Relaxed structures: Sn2Si4CGe5

In Sn2Si4CGe5, one Sn atom in 4 (site 1 of 2) was replaced by In or Bi. All runs used one cell of 24 atoms, in which the atoms and the lattice relaxed.

Sn2Si4CGe5 (P1), relaxed in PBE (VASP):
24
Lattice="0.0016 7.8111 0.0005 2.3183 -3.9055 -6.5235 -8.0693 -1.9548 -6.5065" pbc="T T T"
Si -6.863 -3.907 -9.763
Si -3.464 -1.954 -9.808
Si -6.863 -0.002 -9.763
Si -3.464 1.952 -9.808
Ge -4.59 -3.907 -9.06
Ge -4.589 -0.001 -9.06
Ge -1.294 -1.953 -8.837
Ge -1.294 1.952 -8.837
Sn -4.295 -0.003 -6.469
Si 2.255 0 -6.507
Sn -4.295 3.903 -6.469
Si 2.256 3.905 -6.507
Si -1.366 -1.95 -6.342
Si -1.365 1.956 -6.342
C -2.138 -0.003 -5.791
C -2.137 3.903 -5.79
Ge 1.036 -1.953 -5.692
Ge 1.037 1.953 -5.691
Ge -5.833 1.95 -5.637
Ge -5.832 5.856 -5.637
Sn -2.281 -0.001 -3.508
Sn -2.28 3.905 -3.508
Ge 0.106 0 -2.403
Ge 0.106 3.906 -2.402

In substituting for Sn (site 1 of 2) in Sn2Si4CGe5 (P1), 1 in 4, relaxed in PBE (VASP):
24
Lattice="0.0014 7.6678 -0.0019 2.3557 -3.8318 -6.5477 -8.1518 -1.9167 -6.5145" pbc="T T T"
Si -6.928 -3.834 -9.801
Si -3.516 -1.926 -9.846
Si -6.918 0.003 -9.785
Si -3.514 1.924 -9.847
Ge -4.669 -3.833 -9.076
Ge -4.642 0 -9.052
Ge -1.339 -1.92 -8.869
Ge -1.334 1.922 -8.87
Si 2.304 0 -6.522
In -4.218 3.837 -6.52
Si 2.287 3.839 -6.528
Si -1.348 -1.943 -6.362
Sn -4.361 0 -6.439
Si -1.345 1.95 -6.358
C -2.169 -0.001 -5.81
C -2.08 3.834 -5.797
Ge 1.046 -1.907 -5.719
Ge 1.057 1.912 -5.711
Ge -5.916 2.011 -5.653
Ge -5.926 5.664 -5.658
Sn -2.275 0.001 -3.532
Sn -2.266 3.831 -3.528
Ge 0.108 0 -2.402
Ge 0.11 3.836 -2.394

Bi substituting for Sn (site 1 of 2) in Sn2Si4CGe5 (P1), 1 in 4, relaxed in PBE (VASP):
24
Lattice="-0.0017 7.9207 0.0025 2.2982 -3.963 -6.5048 -8.1114 -1.9806 -6.5295" pbc="T T T"
Si -6.944 -3.962 -9.783
Si -3.486 -1.968 -9.787
Si -6.925 -0.003 -9.769
Si -3.485 1.963 -9.787
Ge -4.636 -3.964 -9.179
Ge -4.636 -0.002 -9.097
Ge -1.302 -1.987 -8.827
Ge -1.297 1.983 -8.83
Sn -4.276 0.004 -6.506
Si 2.21 -0.006 -6.481
Bi -4.383 3.958 -6.458
Si 2.207 3.96 -6.487
Si -1.408 -1.984 -6.331
Si -1.394 1.967 -6.325
C -2.141 0.018 -5.786
C -2.085 3.951 -5.758
Ge 0.997 -1.986 -5.691
Ge 1.015 1.978 -5.676
Ge -5.905 -1.852 -5.638
Ge -5.91 1.852 -5.634
Sn -2.314 0.007 -3.505
Sn -2.306 3.958 -3.479
Ge 0.089 0.001 -2.404
Ge 0.099 3.955 -2.393
